Computed properties of BaHg2P2 (P-3m1)

BaHg2P2 was modelled from BaCd2P2 (P-3m1) by replacing Cd by Hg.

VASP relaxed the cell in PBEsol, with PBE PAW potentials (P, Ba_sv_GW, Hg), a 520 eV cutoff, Gaussian smearing of 0.1 eV. A copy was also relaxed with the machine-learned potential PET-OMat-S and LDA (GPAW).

Computing times, on virtual CPUs of a shared Intel Xeon server
Method | k-points | One run
PBEsol (VASP) | 9×9×5 | not given
LDA (GPAW) | 9×9×5 | 1.8 min on 2 CPUs
HSEsol (VASP) | 5×5×3 | not given
PET-OMat-S | n/a | under 1 s on 1 CPU
One run is the wall time to compute the 5-atom cell from scratch, at fixed geometry with those k-points, plus any analysis of its bands, orbitals and charges, which differs between methods.

The formation energy's elemental references include orthorhombic P. The density of states is a broadened average over interpolated bands, and can be 20% or more from the value at the Fermi level itself.

Property | Method and value
Formation energy (eV/atom) | PBEsol gives −0.443, PET-OMat-S gives −0.351, LDA gives −0.474
Volume per atom (Å³) | PBEsol gives 24.87, PET-OMat-S gives 26.50, LDA gives 24.33
Bulk modulus (GPa) | PET-OMat-S gives 46
Density of states at E_F (states/eV per atom) | PBEsol gives 0.07, LDA gives 0.06
Shear modulus (GPa) | PET-OMat-S gives 18
Debye temperature from elasticity (K) | PET-OMat-S gives 175
Highest phonon at Γ (cm⁻¹) | PBEsol gives 225, PET-OMat-S gives 195

It has no band gap in PBEsol.

At 0 K, PBEsol finds no imaginary vibration at the zone centre.

The crystal is trigonal (P-3m1). Its primitive cell in POSCAR format:
BaHg2P2
1.0
4.3926 0 0
-2.1963 3.8041 0
0 0 7.4406
P Hg Ba
2 2 1
Direct
0.6667 0.3333 0.7339
0.3333 0.6667 0.2661
0.6667 0.3333 0.3505
0.3333 0.6667 0.6495
0 0 0